Monoclinic Sr2Ru2CP2 from first principles

This crystal was built from Sr2Fe2CP2 (C2/m) by replacing Fe by Ru.

How was it computed?
Structure relaxed by r2SCAN in the program VASP. Relaxed separately: PBEsol (GPAW) and the machine-learned potential PET-OMat-S.

Computing times, on virtual CPUs of a shared Intel Xeon server
Method | k-points | One run
r2SCAN (VASP) | 11×11×7 | not given
r2SCAN (GPAW) | 11×11×7 | 14 min on 8 CPUs
PBEsol (GPAW) | 11×11×7 | 4.3 min on 8 CPUs
MS-B86bl (VASP) | 11×11×7 | not given
revTPSS (VASP) | 11×11×7 | not given
PET-OMat-S | n/a | under 1 s on 1 CPU
PBEsol+DMFT (w2dynamics) | 10×10×10 | not given
One run is the wall time to compute the 7-atom cell from scratch, at fixed geometry with those k-points, plus any analysis of its bands, orbitals and charges, which differs between methods. DMFT's k-points and times are for primitive cells, which can have fewer atoms, and one run covers its bands and all the iterations of its loop.

The formation energy's elemental references include diamond-cubic C and orthorhombic P. The density of states is a broadened average over interpolated bands, and can be 20% or more from the value at the Fermi level itself.

What does the calculation predict?
Property | Method and value
Formation energy (eV/atom) | r2SCAN gives −0.824, PBEsol gives −0.703, PET-OMat-S gives −0.688
Volume per atom (Å³) | r2SCAN gives 19.01, PBEsol gives 18.49, PET-OMat-S gives 19.16
Bulk modulus (GPa) | PET-OMat-S gives 78
Density of states at E_F (states/eV per atom) | r2SCAN gives 0.48, PBEsol gives 0.50

It has no band gap in r2SCAN, and the states at the Fermi level are mainly Ru d. Dynamical mean-field theory (PBEsol+DMFT in w2dynamics; U = 4.7 eV and J = 0.62 eV on Ru d; a static U of 2 eV on P p) describes the paramagnet at 600 K. Such results depend on U and J, and some true Mott insulators stay metals. The paramagnet is a Fermi liquid. It has a mass enhancement of 1.1 and no large unscreened d moment.

What is known of its stability?
At 0 K, PET-OMat-S finds no imaginary vibration in a supercell of 56 atoms.

Where are the atoms?
The crystal is monoclinic (C2/m). Its primitive cell in extended XYZ format, in Å:
7
Lattice="5.6183 -1.9939 0.0534 5.6183 1.9939 0.0534 -4.0341 0 5.9008" pbc="T T T"
C 0 0 0
P -0.847 0 4.428
P 8.049 0 1.58
Ru 1.822 0 0.433
Ru 5.38 0 5.575
Sr 2.168 0 4.062
Sr 5.034 0 1.946